Relaxed structures: Al2NCl

Biaxial strain was applied to a sheet of Al2NCl in its plane. Positive strain is tensile. Only the atoms relaxed in the strained cells.

A sheet of Al2NCl, +0.75% biaxial strain in its plane, relaxed in PBE (GPAW):
8
Lattice="9.5105 0 0 0 3.2345 0 0 0 18.1878" pbc="T T F"
Cl 1.412 1.617 6.243
Al 1.349 0 7.911
N 2.976 0 8.747
Al 8.528 0 9.054
Al 3.772 1.617 9.133
N 7.732 1.617 9.44
Al 6.105 1.617 10.276
Cl 6.168 0 11.945

A sheet of Al2NCl, +1.5% biaxial strain in its plane, relaxed in PBE (GPAW):
8
Lattice="9.5813 0 0 0 3.2586 0 0 0 18.1878" pbc="T T F"
Cl 1.419 1.629 6.286
Al 1.362 0 7.95
N 3.001 0 8.768
Al 8.589 0 9.058
Al 3.799 1.629 9.129
N 7.791 1.629 9.42
Al 6.153 1.629 10.238
Cl 6.21 0 11.902

A sheet of Al2NCl, +3% biaxial strain in its plane, relaxed in PBE (GPAW):
8
Lattice="9.7229 0 0 0 3.3067 0 0 0 18.1878" pbc="T T F"
Cl 1.439 1.653 6.376
Al 1.388 0 8.029
N 3.047 0 8.816
Al 8.71 0 9.06
Al 3.849 1.653 9.128
N 7.909 1.653 9.372
Al 6.25 1.653 10.158
Cl 6.3 0 11.812
